Orthorhombic Eu2CrMnSb4 from first principles

This crystal was modelled from Eu2CrMnBi4 (I-4m2; itself made from EuMnBi2 by substitution) by replacing Bi by Sb.

How was it computed?
We optimised the atoms and lattice with plane-wave PBE, keeping the symmetry. For comparison we relaxed it with the machine-learned potential PET-OMat-S and r2SCAN.

Computing times, on virtual CPUs of a shared Intel Xeon (Granite Rapids) server
Method | k-points | One run
PBE | 8×8×8 | 1.7 min on 16 CPUs
r2SCAN | 8×8×8 | 2.4 min on 16 CPUs
PET-OMat-S | n/a | under 1 s on 1 CPU
One run is the wall time to compute the 8-atom cell from scratch, at fixed geometry with those k-points, plus any analysis of its bands, orbitals and charges, which differs between methods.

The relaxed crystal lies within 0.1 Å of the higher symmetry I-4m2. In a test of crystals so near a higher symmetry, about one in twenty had stopped over 1 meV per atom short of its minimum. The formation energy's elemental references include antiferromagnetic fcc Mn. PBE: Without U the 4f levels lie too near the Fermi level. r2SCAN: Without U the 4f levels lie too near the Fermi level. Bulk Eu2CrMnSb4 was computed with one antiparallel order, which can lower its symmetry. At its relaxed geometry under PBE, the parallel order ends about 180 meV per magnetic atom higher, and no other order was tried.

Where are the atoms?
The crystal is orthorhombic (Imm2). Its primitive cell in POSCAR format:
Eu2CrMnSb4
1.0
0 -4.3589 0
-4.3336 0 0
2.1668 -2.1794 -10.9174
Cr Mn Eu Sb
1 1 2 4
Direct
0.2505 0.2495 0.4989
0.7507 0.7493 0.4986
0.8821 0.1179 0.2358
0.117 0.883 0.766
0.9998 0.5002 0.0004
0.4992 0.0008 0.0017
0.6737 0.3263 0.6527
0.327 0.673 0.3459

What does the calculation predict?
Property | PBE | PET-OMat-S | r2SCAN
Formation energy (eV/atom) | −0.515 | −0.445 | −0.737
Spin moment per atom (μB) | 0.06 | n/a | 0.06
Volume per atom (Å³) | 25.78 | 26.31 | 26.38
Bulk modulus (GPa) | n/a | 23 | n/a

It has no band gap in PBE, and the states at the Fermi level are mainly Eu f. With 11×11×11 k-points in place of 8×8×8, PBE converged to another spin state.

What is known of its stability?
At 0 K, PET-OMat-S finds no imaginary vibration in a supercell of 32 atoms.